Relaxed structures: Ta3Ru

In Ta3Ru, every Ta atom was replaced by Nb or Mo. Each began in the structure of Ta3Ru, and the atoms and the lattice relaxed within its symmetry.

Ta3Ru (P4/mmm), relaxed in LDA (GPAW):
{"group": "P4/mmm", "cell": {"a": 3.166, "c": 6.431}, "sites": [["Ru", "1b", 0, 0, 0.5], ["Ta", "1a", 0, 0, 0], ["Ta", "2h", 0.5, 0.5, 0.2568]]}

Ta3Ru (P4/mmm), relaxed in OFR2 (VASP):
{"group": "P4/mmm", "cell": {"a": 3.191, "c": 6.525}, "sites": [["Ru", "1b", 0, 0, 0.5], ["Ta", "1a", 0, 0, 0], ["Ta", "2h", 0.5, 0.5, 0.2573]]}

Nb3Ru (P4/mmm), relaxed in r2SCAN (VASP):
{"group": "P4/mmm", "cell": {"a": 3.221, "c": 6.495}, "sites": [["Nb", "1a", 0, 0, 0], ["Nb", "2h", 0.5, 0.5, 0.2554], ["Ru", "1b", 0, 0, 0.5]]}

Nb3Ru (P4/mmm), relaxed in PBEsol (VASP):
{"group": "P4/mmm", "cell": {"a": 3.198, "c": 6.421}, "sites": [["Nb", "1a", 0, 0, 0], ["Nb", "2h", 0.5, 0.5, 0.2548], ["Ru", "1b", 0, 0, 0.5]]}

Nb3Ru (P4/mmm), relaxed in LDA (GPAW):
{"group": "P4/mmm", "cell": {"a": 3.174, "c": 6.366}, "sites": [["Nb", "1a", 0, 0, 0], ["Nb", "2h", 0.5, 0.5, 0.2547], ["Ru", "1b", 0, 0, 0.5]]}

Nb3Ru (P4/mmm), relaxed in OFR2 (VASP):
{"group": "P4/mmm", "cell": {"a": 3.205, "c": 6.452}, "sites": [["Nb", "1a", 0, 0, 0], ["Nb", "2h", 0.5, 0.5, 0.2552], ["Ru", "1b", 0, 0, 0.5]]}

Mo3Ru (P4/mmm), unstable to distortion according to a learned potential, relaxed in r2SCAN (VASP):
{"group": "P4/mmm", "cell": {"a": 3.126, "c": 6.243}, "sites": [["Mo", "1a", 0, 0, 0], ["Mo", "2h", 0.5, 0.5, 0.2433], ["Ru", "1b", 0, 0, 0.5]]}

Mo3Ru (P4/mmm), unstable to distortion according to a learned potential, relaxed in PBEsol (VASP):
{"group": "P4/mmm", "cell": {"a": 3.109, "c": 6.181}, "sites": [["Mo", "1a", 0, 0, 0], ["Mo", "2h", 0.5, 0.5, 0.2433], ["Ru", "1b", 0, 0, 0.5]]}

Mo3Ru (P4/mmm), unstable to distortion according to a learned potential, relaxed in LDA (GPAW):
{"group": "P4/mmm", "cell": {"a": 3.086, "c": 6.134}, "sites": [["Mo", "1a", 0, 0, 0], ["Mo", "2h", 0.5, 0.5, 0.2431], ["Ru", "1b", 0, 0, 0.5]]}

Mo3Ru (P4/mmm), unstable to distortion according to a learned potential, relaxed in OFR2 (VASP):
{"group": "P4/mmm", "cell": {"a": 3.112, "c": 6.206}, "sites": [["Mo", "1a", 0, 0, 0], ["Mo", "2h", 0.5, 0.5, 0.2434], ["Ru", "1b", 0, 0, 0.5]]}

Mo3Ru (P4/mmm), held on the lattice of Ta3Ru, relaxed in r2SCAN (VASP):
{"group": "P4/mmm", "cell": {"a": 3.204, "c": 6.569}, "sites": [["Mo", "1a", 0, 0, 0], ["Mo", "2h", 0.5, 0.5, 0.2414], ["Ru", "1b", 0, 0, 0.5]]}

Mo3Ru (P4/mmm), held on the lattice of Ta3Ru, relaxed in PBEsol (VASP):
{"group": "P4/mmm", "cell": {"a": 3.188, "c": 6.501}, "sites": [["Mo", "1a", 0, 0, 0], ["Mo", "2h", 0.5, 0.5, 0.2409], ["Ru", "1b", 0, 0, 0.5]]}

Mo3Ru (P4/mmm), held on the lattice of Ta3Ru, relaxed in LDA (GPAW):
{"group": "P4/mmm", "cell": {"a": 3.166, "c": 6.431}, "sites": [["Mo", "1a", 0, 0, 0], ["Mo", "2h", 0.5, 0.5, 0.2409], ["Ru", "1b", 0, 0, 0.5]]}

Mo3Ru (P4/mmm), held on the lattice of Ta3Ru, relaxed in OFR2 (VASP):
{"group": "P4/mmm", "cell": {"a": 3.191, "c": 6.525}, "sites": [["Mo", "1a", 0, 0, 0], ["Mo", "2h", 0.5, 0.5, 0.2413], ["Ru", "1b", 0, 0, 0.5]]}
